Relaxed structures: La2MnSnO6

In La2MnSnO6 at 10 GPa, every Mn atom was replaced by Mg or Ni. Each began in the structure of La2MnSnO6, and the atoms and the lattice relaxed at 10 GPa within its symmetry.

La2MgSnO6 (Fm-3m), at 10 GPa, relaxed in PBE (VASP):
{"group": "Fm-3m", "cell": {"a": 7.886}, "sites": [["La", "8c", 0.25, 0.25, 0.25], ["Mg", "4b", 0, 0, 0.5], ["O", "24e", 0, 0, 0.2533], ["Sn", "4a", 0, 0, 0]]}
